Relaxed structures: Ta2W2Se5Te3

One point defect at a time was put into Ta2W2Se5Te3: Se vacancy (site 4 of 5); W vacancy (next to 3 Se and 3 Te). The perfect cell has 24 atoms. Its lattice was held, and the atoms relaxed.

Ta2W2Se5Te3 (P1), relaxed in r2SCAN+rVV10 (VASP):
24
Lattice="0 6.9471 0 1.2418 3.4735 -5.8859 -12.57 -1.7368 -5.681" pbc="T T T"
W -8.43 3.474 -10.005
W -8.43 6.947 -10.005
Se -10.179 1.737 -9.283
Se -10.179 5.211 -9.283
Te -6.863 5.211 -8.589
Te -6.863 8.684 -8.589
Ta -9.096 1.737 -6.906
Ta -9.096 5.211 -6.906
Se -10.895 0 -6.336
Se -10.895 3.474 -6.336
Te -3.885 1.737 -5.932
Te -3.885 5.21 -5.932
Te -7.386 3.474 -5.589
Te -7.386 6.947 -5.589
Se -0.579 5.21 -5.238
Se -0.579 8.684 -5.238
W -2.325 3.473 -4.506
W -2.325 6.947 -4.506
Se -4.358 0 -2.982
Se -4.358 3.473 -2.982
Se -1.072 3.473 -2.292
Se -1.072 6.947 -2.292
Ta -2.899 1.736 -1.741
Ta -2.899 5.21 -1.741

Ta2W2Se5Te3 (P1), relaxed in rev-vdW-DF2 (VASP):
24
Lattice="0 6.923 0 1.2349 3.4615 -5.8722 -12.4668 -1.7308 -5.6607" pbc="T T T"
W -8.349 3.462 -9.966
W -8.349 6.923 -9.966
Se -10.118 1.732 -9.259
Se -10.118 5.193 -9.259
Te -6.755 5.193 -8.556
Te -6.755 8.654 -8.556
Ta -9.007 1.732 -6.89
Ta -9.007 5.193 -6.89
Se -10.829 0.001 -6.317
Se -10.829 3.462 -6.317
Te -3.895 1.73 -5.924
Te -3.895 5.192 -5.924
Te -7.28 3.462 -5.564
Te -7.28 6.924 -5.564
Se -0.546 5.191 -5.222
Se -0.546 8.653 -5.222
W -2.313 3.461 -4.5
W -2.313 6.922 -4.5
Se -4.368 -0.001 -2.981
Se -4.368 3.461 -2.981
Se -1.042 3.461 -2.284
Se -1.042 6.922 -2.284
Ta -2.889 1.73 -1.732
Ta -2.889 5.191 -1.732

A neutral Se vacancy (site 4 of 5) in Ta2W2Se5Te3 (P1), 24-atom cell, relaxed in r2SCAN+rVV10 (VASP):
23
Lattice="0 6.9471 0 1.2418 3.4735 -5.8859 -12.57 -1.7368 -5.681" pbc="T T T"
W -8.405 3.471 -10.032
W -8.458 6.938 -9.9
Se -10.181 1.767 -9.292
Se -10.188 5.169 -9.292
Te -6.845 5.192 -8.584
Te -6.847 8.69 -8.585
Ta -9.09 1.634 -6.932
Ta -9.09 5.301 -6.934
Se -10.947 -0.007 -6.336
Se -10.819 3.469 -6.316
Te -3.898 1.765 -5.903
Te -3.897 5.193 -5.903
Te -7.471 3.468 -5.589
Te -7.327 6.942 -5.589
Se -0.602 5.169 -5.265
Se -0.6 8.737 -5.263
W -2.296 6.953 -4.587
W -2.377 3.479 -4.37
Se -4.29 0.006 -2.984
Se -0.942 3.482 -2.264
Se -1.148 6.953 -2.286
Ta -2.905 1.896 -1.81
Ta -2.905 5.064 -1.808

A neutral Se vacancy (site 4 of 5) in Ta2W2Se5Te3 (P1), 24-atom cell, relaxed in rev-vdW-DF2 (VASP):
23
Lattice="0 6.923 0 1.2349 3.4615 -5.8722 -12.4668 -1.7308 -5.6607" pbc="T T T"
W -8.334 3.463 -9.996
W -8.387 6.91 -9.874
Se -10.125 1.758 -9.27
Se -10.138 5.153 -9.269
Te -6.745 5.176 -8.554
Te -6.752 8.657 -8.558
Ta -9.01 1.63 -6.917
Ta -9.01 5.279 -6.923
Se -10.887 -0.007 -6.32
Se -10.761 3.457 -6.303
Te -3.895 1.76 -5.891
Te -3.893 5.175 -5.892
Te -7.373 3.456 -5.571
Te -7.234 6.917 -5.566
Se -0.571 5.15 -5.25
Se -0.568 8.708 -5.248
W -2.278 6.93 -4.569
W -2.359 3.467 -4.353
Se -4.291 0.006 -2.976
Se -1.119 6.928 -2.272
Se -0.898 3.472 -2.249
Ta -2.89 1.894 -1.804
Ta -2.891 5.043 -1.801

A neutral W vacancy (next to 3 Se and 3 Te) in Ta2W2Se5Te3 (P1), 24-atom cell, relaxed in r2SCAN+rVV10 (VASP):
23
Lattice="0 6.9471 0 1.2418 3.4735 -5.8859 -12.57 -1.7368 -5.681" pbc="T T T"
W -8.556 6.943 -9.869
Se -10.046 1.843 -9.396
Se -10.044 5.095 -9.397
Te -6.684 5.456 -8.481
Te -6.686 8.438 -8.486
Ta -9.146 1.563 -7.076
Ta -9.146 5.377 -7.075
Se -10.991 -0.005 -6.492
Se -10.847 3.47 -6.35
Te -3.902 1.753 -5.907
Te -3.898 5.2 -5.908
Te -7.608 3.469 -5.67
Te -7.464 6.942 -5.415
Se -0.584 5.196 -5.217
Se -0.575 8.704 -5.215
W -2.336 3.475 -4.465
W -2.319 6.952 -4.542
Se -4.319 0.003 -2.955
Se -4.387 3.477 -2.971
Se -1.049 3.482 -2.267
Se -1.117 6.946 -2.286
Ta -2.904 1.795 -1.711
Ta -2.909 5.159 -1.704

A neutral W vacancy (next to 3 Se and 3 Te) in Ta2W2Se5Te3 (P1), 24-atom cell, relaxed in rev-vdW-DF2 (VASP):
23
Lattice="0 6.923 0 1.2349 3.4615 -5.8722 -12.4668 -1.7308 -5.6607" pbc="T T T"
W -8.469 6.922 -9.844
Se -9.993 1.844 -9.364
Se -9.992 5.078 -9.362
Te -6.607 5.383 -8.466
Te -6.608 8.464 -8.469
Ta -9.064 1.578 -7.035
Ta -9.064 5.342 -7.034
Se -10.917 -0.001 -6.457
Se -10.788 3.461 -6.329
Te -3.908 1.738 -5.9
Te -3.901 5.187 -5.901
Te -7.494 3.46 -5.627
Te -7.332 6.923 -5.424
Se -0.55 5.194 -5.206
Se -0.536 8.653 -5.202
W -2.305 3.459 -4.488
W -2.315 6.927 -4.499
Se -4.355 0 -2.958
Se -4.355 3.463 -2.968
Se -1.042 3.468 -2.266
Se -1.055 6.918 -2.272
Ta -2.889 1.739 -1.707
Ta -2.894 5.186 -1.696
